Crystal record: TiNb2CN2 (P3m1)

TiNb2CN2 was derived from HfNb2CN2 (P3m1; itself made from NbN by substitution) by replacing Hf by Ti.

The geometry is from r2SCAN (our DFT code, 500 eV cutoff) under symmetry constraints. Values from PBEsol (our DFT code) and the machine-learned potential PET-OMAD-S follow a separate relaxation.

Computing times, on virtual CPUs of a shared Intel Xeon (Granite Rapids) server
Method | k-points | One run
r2SCAN (our DFT code) | 14×14×5 | 92 s on 1 CPU
r2SCAN (VASP) | 14×14×5 | not given
PBEsol (our DFT code) | 14×14×5 | 43 s on 1 CPU
SCAN (VASP) | 14×14×5 | not given
PET-OMAD-S | n/a | under 1 s on 1 CPU
One run is the wall time to compute the 6-atom cell from scratch, at fixed geometry with those k-points, plus any analysis of its bands, orbitals and charges, which differs between methods.

A machine-learned potential finds that this structure, once disturbed, distorts and gains at least 9 meV per atom. The density of states is a broadened average over interpolated bands, and can be 20% or more from the value at the Fermi level itself. The formation energy's elemental references include diamond-cubic C.

data_TiNb2CN2
_symmetry_space_group_name_H-M 'P3m1'
_symmetry_Int_Tables_number 156
_cell_length_a 3.088
_cell_length_b 3.088
_cell_length_c 7.651
_cell_angle_alpha 90
_cell_angle_beta 90
_cell_angle_gamma 120
loop_
_atom_site_label
_atom_site_fract_x
_atom_site_fract_y
_atom_site_fract_z
C1 0.3333 0.6667 0.3261
N1 0 0 0.0063
N2 0.6667 0.3333 0.6687
Nb1 0.3333 0.6667 0.8365
Nb2 0 0 0.4932
Ti1 0.6667 0.3333 0.1693

At 0 K, PET-OMAD-S finds it unstable, with imaginary vibration in a supercell of 24 atoms (down to 181i cm⁻¹).

Property | r2SCAN | PBEsol | PET-OMAD-S
Formation energy (eV/atom) | −1.195 | −1.186 | −1.216
Volume per atom (Å³) | 10.53 | 10.31 | 10.32
Bulk modulus (GPa) | n/a | 311 | 280
Density of states at E_F (states/eV per atom) | 0.43 | 0.43 | n/a
Shear modulus (GPa) | n/a | 165 | 140
Debye temperature from elasticity (K) | n/a | 722 | 666

It has no band gap in r2SCAN, and the states at the Fermi level are mainly Nb d and Ti d.